Relaxed structures: Ti5Te4

Hydrostatic pressure was applied to Ti5Te4. The atoms and the lattice relaxed at each pressure.

Ti5Te4 (I4/m), relaxed in LDA (SIESTA):
{"group": "I4/m", "cell": {"a": 10.043, "c": 3.655}, "sites": [["Te", "8h", 0.0575, 0.7182, 0], ["Ti", "2a", 0, 0, 0], ["Ti", "8h", 0.1232, 0.1859, 0.5]]}

Ti5Te4 (I4/m), at 0.5 GPa, relaxed in r2SCAN (VASP):
{"group": "I4/m", "cell": {"a": 10.175, "c": 3.746}, "sites": [["Te", "8h", 0.0594, 0.2786, 0], ["Ti", "2a", 0, 0, 0], ["Ti", "8h", 0.1217, 0.8137, 0.5]]}

Ti5Te4 (I4/m), at 0.5 GPa, relaxed in PBEsol (GPAW):
{"group": "I4/m", "cell": {"a": 10.051, "c": 3.639}, "sites": [["Te", "8h", 0.0557, 0.7179, 0], ["Ti", "2a", 0, 0, 0], ["Ti", "8h", 0.126, 0.1877, 0.5]]}

Ti5Te4 (I4/m), at 0.5 GPa, relaxed in LDA (SIESTA):
{"group": "I4/m", "cell": {"a": 10.025, "c": 3.647}, "sites": [["Te", "8h", 0.057, 0.7177, 0], ["Ti", "2a", 0, 0, 0], ["Ti", "8h", 0.1237, 0.186, 0.5]]}

Ti5Te4 (I4/m), at 1 GPa, relaxed in r2SCAN (VASP):
{"group": "I4/m", "cell": {"a": 10.154, "c": 3.736}, "sites": [["Te", "8h", 0.0589, 0.2791, 0], ["Ti", "2a", 0, 0, 0], ["Ti", "8h", 0.1223, 0.8135, 0.5]]}

Ti5Te4 (I4/m), at 1 GPa, relaxed in PBEsol (GPAW):
{"group": "I4/m", "cell": {"a": 10.033, "c": 3.631}, "sites": [["Te", "8h", 0.0554, 0.2825, 0], ["Ti", "2a", 0, 0, 0], ["Ti", "8h", 0.1263, 0.8122, 0.5]]}

Ti5Te4 (I4/m), at 1 GPa, relaxed in LDA (SIESTA):
{"group": "I4/m", "cell": {"a": 10.007, "c": 3.639}, "sites": [["Te", "8h", 0.0567, 0.7173, 0], ["Ti", "2a", 0, 0, 0], ["Ti", "8h", 0.1242, 0.1861, 0.5]]}

Ti5Te4 (I4/m), at 1.5 GPa, relaxed in r2SCAN (VASP):
{"group": "I4/m", "cell": {"a": 10.134, "c": 3.726}, "sites": [["Te", "8h", 0.0584, 0.7204, 0], ["Ti", "2a", 0, 0, 0], ["Ti", "8h", 0.1229, 0.1866, 0.5]]}

Ti5Te4 (I4/m), at 1.5 GPa, relaxed in PBEsol (GPAW):
{"group": "I4/m", "cell": {"a": 10.012, "c": 3.624}, "sites": [["Te", "8h", 0.055, 0.717, 0], ["Ti", "2a", 0, 0, 0], ["Ti", "8h", 0.1266, 0.1877, 0.5]]}

Ti5Te4 (I4/m), at 1.5 GPa, relaxed in LDA (SIESTA):
{"group": "I4/m", "cell": {"a": 9.989, "c": 3.631}, "sites": [["Te", "8h", 0.0563, 0.2832, 0], ["Ti", "2a", 0, 0, 0], ["Ti", "8h", 0.1245, 0.8139, 0.5]]}
